Relaxed structures: IrCuZnGa

In IrCuZnGa, every Ga atom was replaced by Al or Sn. Each began in the structure of IrCuZnGa, and the atoms and the lattice relaxed within its symmetry.

IrCuZnGa (I-4m2), relaxed in PBEsol (our DFT code):
{"group": "I-4m2", "cell": {"a": 3.786, "c": 7.333}, "sites": [["Cu", "2b", 0, 0, 0.5], ["Ga", "2c", 0, 0.5, 0.25], ["Ir", "2a", 0, 0, 0], ["Zn", "2d", 0, 0.5, 0.75]]}

IrCuZnGa (I-4m2), relaxed in LDA (GPAW):
{"group": "I-4m2", "cell": {"a": 3.752, "c": 7.277}, "sites": [["Cu", "2b", 0, 0, 0.5], ["Ga", "2c", 0, 0.5, 0.25], ["Ir", "2a", 0, 0, 0], ["Zn", "2d", 0, 0.5, 0.75]]}

IrCuZnGa (I-4m2), relaxed in optPBE-vdW (VASP):
{"group": "I-4m2", "cell": {"a": 3.874, "c": 7.43}, "sites": [["Cu", "2b", 0, 0, 0.5], ["Ga", "2c", 0, 0.5, 0.25], ["Ir", "2a", 0, 0, 0], ["Zn", "2d", 0, 0.5, 0.75]]}

IrCuZnGa (I-4m2), relaxed in HSE06 (our DFT code):
{"group": "I-4m2", "cell": {"a": 3.833, "c": 7.329}, "sites": [["Cu", "2b", 0, 0, 0.5], ["Ga", "2c", 0, 0.5, 0.25], ["Ir", "2a", 0, 0, 0], ["Zn", "2d", 0, 0.5, 0.75]]}

IrCuZnAl (I-4m2), unstable to distortion according to a learned potential, relaxed in PBEsol (our DFT code):
{"group": "I-4m2", "cell": {"a": 3.824, "c": 7.145}, "sites": [["Al", "2c", 0, 0.5, 0.25], ["Cu", "2b", 0, 0, 0.5], ["Ir", "2a", 0, 0, 0], ["Zn", "2d", 0, 0.5, 0.75]]}

IrCuZnAl (I-4m2), unstable to distortion according to a learned potential, relaxed in LDA (GPAW):
{"group": "I-4m2", "cell": {"a": 3.787, "c": 7.089}, "sites": [["Al", "2c", 0, 0.5, 0.25], ["Cu", "2b", 0, 0, 0.5], ["Ir", "2a", 0, 0, 0], ["Zn", "2d", 0, 0.5, 0.75]]}

IrCuZnAl (I-4m2), unstable to distortion according to a learned potential, relaxed in optPBE-vdW (VASP):
{"group": "I-4m2", "cell": {"a": 3.933, "c": 7.114}, "sites": [["Al", "2c", 0, 0.5, 0.25], ["Cu", "2b", 0, 0, 0.5], ["Ir", "2a", 0, 0, 0], ["Zn", "2d", 0, 0.5, 0.75]]}

IrCuZnAl (I-4m2), unstable to distortion according to a learned potential, relaxed in r2SCAN+SOC (our DFT code):
{"group": "I-4m2", "cell": {"a": 3.85, "c": 7.107}, "sites": [["Al", "2c", 0, 0.5, 0.25], ["Cu", "2b", 0, 0, 0.5], ["Ir", "2a", 0, 0, 0], ["Zn", "2d", 0, 0.5, 0.75]]}

IrCuZnAl (I-4m2), unstable to distortion according to a learned potential, relaxed in HSE06 (our DFT code):
{"group": "I-4m2", "cell": {"a": 3.937, "c": 6.883}, "sites": [["Al", "2c", 0, 0.5, 0.25], ["Cu", "2b", 0, 0, 0.5], ["Ir", "2a", 0, 0, 0], ["Zn", "2d", 0, 0.5, 0.75]]}

IrCuZnSn (I-4m2), relaxed in PBEsol (our DFT code):
{"group": "I-4m2", "cell": {"a": 3.927, "c": 7.661}, "sites": [["Cu", "2b", 0, 0, 0.5], ["Ir", "2a", 0, 0, 0], ["Sn", "2c", 0, 0.5, 0.25], ["Zn", "2d", 0, 0.5, 0.75]]}

IrCuZnSn (I-4m2), relaxed in LDA (GPAW):
{"group": "I-4m2", "cell": {"a": 3.887, "c": 7.584}, "sites": [["Cu", "2b", 0, 0, 0.5], ["Ir", "2a", 0, 0, 0], ["Sn", "2c", 0, 0.5, 0.25], ["Zn", "2d", 0, 0.5, 0.75]]}

IrCuZnSn (I-4m2), relaxed in optPBE-vdW (VASP):
{"group": "I-4m2", "cell": {"a": 4.016, "c": 7.783}, "sites": [["Cu", "2b", 0, 0, 0.5], ["Ir", "2a", 0, 0, 0], ["Sn", "2c", 0, 0.5, 0.25], ["Zn", "2d", 0, 0.5, 0.75]]}

IrCuZnSn (I-4m2), relaxed in r2SCAN+SOC (our DFT code):
{"group": "I-4m2", "cell": {"a": 3.951, "c": 7.672}, "sites": [["Cu", "2b", 0, 0, 0.5], ["Ir", "2a", 0, 0, 0], ["Sn", "2c", 0, 0.5, 0.25], ["Zn", "2d", 0, 0.5, 0.75]]}

IrCuZnSn (I-4m2), relaxed in HSE06 (our DFT code):
{"group": "I-4m2", "cell": {"a": 3.962, "c": 7.674}, "sites": [["Cu", "2b", 0, 0, 0.5], ["Ir", "2a", 0, 0, 0], ["Sn", "2c", 0, 0.5, 0.25], ["Zn", "2d", 0, 0.5, 0.75]]}

IrCuZnAl (I-4m2), held on the lattice of IrCuZnGa, relaxed in r2SCAN (our DFT code):
{"group": "I-4m2", "cell": {"a": 3.816, "c": 7.298}, "sites": [["Al", "2c", 0, 0.5, 0.25], ["Cu", "2b", 0, 0, 0.5], ["Ir", "2a", 0, 0, 0], ["Zn", "2d", 0, 0.5, 0.75]]}

IrCuZnAl (I-4m2), held on the lattice of IrCuZnGa, relaxed in PBEsol (our DFT code):
{"group": "I-4m2", "cell": {"a": 3.786, "c": 7.333}, "sites": [["Al", "2c", 0, 0.5, 0.25], ["Cu", "2b", 0, 0, 0.5], ["Ir", "2a", 0, 0, 0], ["Zn", "2d", 0, 0.5, 0.75]]}

IrCuZnAl (I-4m2), held on the lattice of IrCuZnGa, relaxed in LDA (GPAW):
{"group": "I-4m2", "cell": {"a": 3.752, "c": 7.277}, "sites": [["Al", "2c", 0, 0.5, 0.25], ["Cu", "2b", 0, 0, 0.5], ["Ir", "2a", 0, 0, 0], ["Zn", "2d", 0, 0.5, 0.75]]}

IrCuZnAl (I-4m2), held on the lattice of IrCuZnGa, relaxed in optPBE-vdW (VASP):
{"group": "I-4m2", "cell": {"a": 3.874, "c": 7.43}, "sites": [["Al", "2c", 0, 0.5, 0.25], ["Cu", "2b", 0, 0, 0.5], ["Ir", "2a", 0, 0, 0], ["Zn", "2d", 0, 0.5, 0.75]]}

IrCuZnAl (I-4m2), held on the lattice of IrCuZnGa, relaxed in r2SCAN+SOC (our DFT code):
{"group": "I-4m2", "cell": {"a": 3.811, "c": 7.316}, "sites": [["Al", "2c", 0, 0.5, 0.25], ["Cu", "2b", 0, 0, 0.5], ["Ir", "2a", 0, 0, 0], ["Zn", "2d", 0, 0.5, 0.75]]}

IrCuZnAl (I-4m2), held on the lattice of IrCuZnGa, relaxed in HSE06 (our DFT code):
{"group": "I-4m2", "cell": {"a": 3.833, "c": 7.329}, "sites": [["Al", "2c", 0, 0.5, 0.25], ["Cu", "2b", 0, 0, 0.5], ["Ir", "2a", 0, 0, 0], ["Zn", "2d", 0, 0.5, 0.75]]}
